Relaxed structures: Mg2Ni3O8

In Mg2Ni3O8, every Mg atom was replaced by Sr or Ba. Each began in the structure of Mg2Ni3O8, and the atoms and the lattice relaxed within its symmetry.

Sr2Ni3O8 (C2/m), relaxed in PBEsol (VASP):
{"group": "C2/m", "cell": {"a": 11.387, "b": 5.83, "c": 4.969, "beta": 109.16}, "sites": [["Ni", "2a", 0, 0, 0], ["Ni", "4h", 0, 0.2505, 0.5], ["O", "4i", 0.0888, 0, 0.3963], ["O", "4i", 0.0967, 0.5, 0.4715], ["O", "8j", 0.092, 0.2207, 0.8835], ["Sr", "4i", 0.2215, 0.5, 0.1723]]}

Sr2Ni3O8 (C2/m), relaxed in r2SCAN (VASP):
{"group": "C2/m", "cell": {"a": 11.511, "b": 5.815, "c": 4.967, "beta": 109.06}, "sites": [["Ni", "2a", 0, 0, 0], ["Ni", "4h", 0, 0.2513, 0.5], ["O", "4i", 0.0889, 0, 0.395], ["O", "4i", 0.0965, 0.5, 0.4711], ["O", "8j", 0.0913, 0.221, 0.8837], ["Sr", "4i", 0.2225, 0.5, 0.1738]]}

Ba2Ni3O8 (C2/m), unstable to distortion according to a learned potential, relaxed in PBEsol (VASP):
{"group": "C2/m", "cell": {"a": 12.071, "b": 5.868, "c": 5.027, "beta": 109.08}, "sites": [["Ba", "4i", 0.2192, 0.5, 0.1796], ["Ni", "2a", 0, 0, 0], ["Ni", "4h", 0, 0.249, 0.5], ["O", "4i", 0.0836, 0, 0.394], ["O", "4i", 0.0906, 0.5, 0.4715], ["O", "8j", 0.0854, 0.22, 0.8805]]}

Ba2Ni3O8 (C2/m), unstable to distortion according to a learned potential, relaxed in r2SCAN (VASP):
{"group": "C2/m", "cell": {"a": 12.251, "b": 5.85, "c": 5.025, "beta": 108.9}, "sites": [["Ba", "4i", 0.2196, 0.5, 0.1808], ["Ni", "2a", 0, 0, 0], ["Ni", "4h", 0, 0.2498, 0.5], ["O", "4i", 0.0834, 0, 0.3927], ["O", "4i", 0.0903, 0.5, 0.4727], ["O", "8j", 0.0843, 0.2205, 0.8803]]}
